Relaxed structures: MgHfRh4Zn2

In MgHfRh4Zn2, every Mg atom was replaced by Li or Cd. Each began in the structure of MgHfRh4Zn2, and the atoms and the lattice relaxed within its symmetry.

MgHfRh4Zn2 (P4/mmm), relaxed in PBEsol (GPAW):
{"group": "P4/mmm", "cell": {"a": 4.37, "c": 6.044}, "sites": [["Hf", "1d", 0.5, 0.5, 0.5], ["Mg", "1b", 0, 0, 0.5], ["Rh", "4i", 0, 0.5, 0.2363], ["Zn", "1a", 0, 0, 0], ["Zn", "1c", 0.5, 0.5, 0]]}

LiHfRh4Zn2 (P4/mmm), relaxed in PBEsol (GPAW):
{"group": "P4/mmm", "cell": {"a": 4.304, "c": 6.039}, "sites": [["Hf", "1d", 0.5, 0.5, 0.5], ["Li", "1b", 0, 0, 0.5], ["Rh", "4i", 0, 0.5, 0.2394], ["Zn", "1a", 0, 0, 0], ["Zn", "1c", 0.5, 0.5, 0]]}

CdHfRh4Zn2 (P4/mmm), relaxed in PBEsol (GPAW):
{"group": "P4/mmm", "cell": {"a": 4.36, "c": 6.178}, "sites": [["Cd", "1b", 0, 0, 0.5], ["Hf", "1d", 0.5, 0.5, 0.5], ["Rh", "4i", 0, 0.5, 0.231], ["Zn", "1a", 0, 0, 0], ["Zn", "1c", 0.5, 0.5, 0]]}
